Trigonal Ta2NbGe3C6 from first principles

This crystal was built from Ta2TiSi3C6 (P3m1; itself made from SiC by substitution) by replacing Si by Ge, then replacing Ti by Nb.

Our DFT code relaxed the cell in r2SCAN, with our DFT code's soft PAW datasets, plane waves to 500 eV, Gaussian smearing of 0.1 eV. A copy was also relaxed with the hybrid HSE06 (our DFT code) and PBEsol (our DFT code).

Computing times, on virtual CPUs of a shared AMD EPYC server
Method | k-points | One run
r2SCAN (our DFT code) | 11×11×2 | 66 s on 1 CPU
PBEsol (our DFT code) | 11×11×2 | 39 s on 1 CPU
MGGAC (VASP) | 11×11×2 | not given
SCAN (VASP) | 11×11×2 | not given
HSE06 (our DFT code) | 10×10×2 | 84 s on 4 CPUs
HISS (our DFT code) | 10×10×2 | 88 s on 4 CPUs
PBEsol+DMFT (w2dynamics) | 14×14×2 | not given
One run is the wall time to compute the 12-atom cell from scratch, at fixed geometry with those k-points, plus any analysis of its bands, orbitals and charges, which differs between methods. DMFT's k-points and times are for primitive cells, which can have fewer atoms, and one run covers its bands and all the iterations of its loop.

The formation energy's elemental references include diamond-cubic C. HSE06 tends to make a metal's bands too wide and its moments too large, so a GGA is often nearer to measurement. The density of states is a broadened average over interpolated bands, and can be 20% or more from the value at the Fermi level itself.

data_Ta2NbGe3C6
_symmetry_space_group_name_H-M 'P3m1'
_symmetry_Int_Tables_number 156
_cell_length_a 3.291
_cell_length_b 3.291
_cell_length_c 16.816
_cell_angle_alpha 90
_cell_angle_beta 90
_cell_angle_gamma 120
loop_
_atom_site_label
_atom_site_fract_x
_atom_site_fract_y
_atom_site_fract_z
C1 0.3333 0.6667 0.8812
C2 0.3333 0.6667 0.374
C3 0.6667 0.3333 0.7066
C4 0 0 0.2168
C5 0 0 0.5318
C6 0.6667 0.3333 0.0408
Ge1 0 0 0.3371
Ge2 0.3333 0.6667 0.4952
Ge3 0.3333 0.6667 0.0023
Nb1 0 0 0.6621
Ta1 0.6667 0.3333 0.8303
Ta2 0.6667 0.3333 0.1681

Formation energy (eV/atom): r2SCAN gives 0.229, HSE06 gives 0.292, PBEsol gives 0.335
Volume per atom (Å³): r2SCAN gives 13.15, HSE06 gives 13.06, PBEsol gives 13.01
Bulk modulus (GPa): r2SCAN gives 191, PBEsol gives 190
Density of states within 0.4 eV of E_F (states/eV per atom): r2SCAN gives 0.30, HSE06 gives 0.21, PBEsol gives 0.34

It has no band gap in r2SCAN, and the states at the Fermi level are mainly Ta d and Nb d. It has none in HSE06 or HISS either. Dynamical mean-field theory (PBEsol+DMFT in w2dynamics; U = 3 eV and J = 0.48 eV on Nb d) describes the paramagnet at 600 K. Such results depend on U and J. The paramagnet is a Fermi liquid. It has a mass enhancement of 1.0 and no large unscreened d moment.

At 0 K, PBEsol finds no imaginary vibration at the zone centre. In r2SCAN it is unstable against its elements.